La5Cu4Zn (P4/mmm)

The starting structure is a calculated one from the Alexandria database (agm003642746).

r2SCAN: meta-GGA DFT (our DFT code), gave the structure
HSE06: hybrid DFT (our DFT code), at the r2SCAN geometry
PBEsol: plane-wave DFT (our DFT code), relaxed for itself
PET-OMat-S: machine-learned potential, relaxed for itself

Computing times, on virtual CPUs of a shared AMD EPYC server
Method | k-points | One run
r2SCAN (our DFT code) | 8×8×2 | 56 s on 1 CPU
r2SCAN (VASP) | 8×8×2 | not given
PBEsol (our DFT code) | 8×8×2 | 38 s on 1 CPU
r2SCAN+rVV10 (our DFT code) | 8×8×2 | 42 s on 1 CPU
HSE06 (our DFT code) | 8×8×2 | 51 s on 6 CPUs
PET-OMat-S | n/a | under 1 s on 1 CPU
One run is the wall time to compute the 10-atom cell from scratch, at fixed geometry with those k-points, plus any analysis of its bands, orbitals and charges, which differs between methods.

HSE06 tends to make a metal's bands too wide and its moments too large, so a GGA is often nearer to measurement. The density of states is a broadened average over interpolated bands, and can be 20% or more from the value at the Fermi level itself.

Tetragonal, P4/mmm (No. 123), with a = 3.660 Å, c = 18.454 Å
Cu 2h (1/2, 1/2, 0.0979), 2h (1/2, 1/2, 0.2966)
Zn 1d (1/2, 1/2, 1/2)
La 1a (0, 0, 0), 2g (0, 0, 0.1981), 2g (0, 0, 0.3947)

Property | r2SCAN | HSE06 | PBEsol | PET-OMat-S
Formation energy (eV/atom) | −0.155 | n/a | −0.112 | −0.169
Volume per atom (Å³) | 24.71 | n/a | 23.50 | 24.90
Bulk modulus (GPa) | n/a | n/a | 58 | 51
Density of states at E_F (states/eV per atom) | 0.86 | 0.71 | 1.06 | n/a
Highest phonon at Γ (cm⁻¹) | n/a | n/a | 126 | 116

It has no band gap in r2SCAN. It has none in HSE06 either.

At 0 K, PBEsol finds no imaginary vibration at the zone centre, though PET-OMat-S finds a vibration that is very soft or unstable.